Relaxed structures: MgS2

Films of MgS2 with (11-20) faces were cut to different thicknesses. Each has the bulk's composition, and bare surfaces. The in-plane lattice was held at the bulk's, and all atoms relaxed.

The (11-20) surface of MgS2 (R-3m), 3.9 Å film, relaxed in PBEsol (GPAW):
6
Lattice="6.422 -0.0006 0 -1.6045 4.8167 0 0 0 14.9655" pbc="T T F"
S 3.289 1.83 6.309
S 1.528 2.986 6.309
Mg -0.802 2.408 7.095
Mg 3.211 0 7.871
S 5.541 0.577 8.656
S -0.724 4.239 8.656

The (11-20) surface of MgS2 (R-3m), 5.9 Å film, relaxed in PBEsol (GPAW):
9
Lattice="6.422 -0.0006 0 -1.6045 4.8167 0 0 0 16.9309" pbc="T T F"
S 3.188 1.689 6.473
S 1.629 3.127 6.473
Mg -0.802 2.408 6.75
Mg 3.211 0 8.465
S 5.589 0.629 8.465
S -0.771 4.188 8.465
Mg -0.802 2.408 10.181
S 3.188 1.689 10.458
S 1.629 3.127 10.458

The (11-20) surface of MgS2 (R-3m), 7.9 Å film, relaxed in PBEsol (GPAW):
12
Lattice="6.422 -0.0006 0 -1.6045 4.8167 0 0 0 18.8964" pbc="T T F"
S 3.204 1.707 6.385
S 1.613 3.109 6.385
Mg -0.802 2.408 6.885
Mg 3.211 0 8.25
S 5.616 0.665 8.626
S -0.799 4.151 8.626
S 3.215 1.743 10.271
S 1.603 3.073 10.271
Mg -0.802 2.408 10.646
Mg 3.211 0 12.011
S 5.626 0.7 12.511
S -0.809 4.116 12.511

The (11-20) surface of MgS2 (R-3m), 9.8 Å film, relaxed in PBEsol (GPAW):
15
Lattice="6.422 -0.0006 0 -1.6045 4.8167 0 0 0 20.8619" pbc="T T F"
S 3.192 1.695 6.459
S 1.626 3.121 6.459
Mg -0.802 2.408 6.795
Mg 3.211 0 8.378
S 5.62 0.667 8.528
S -0.803 4.149 8.528
S 3.152 1.665 10.431
Mg -0.802 2.408 10.431
S 1.665 3.151 10.431
S 5.62 0.667 12.334
S -0.803 4.149 12.334
Mg 3.211 0 12.483
Mg -0.802 2.408 14.067
S 3.192 1.695 14.403
S 1.626 3.121 14.403
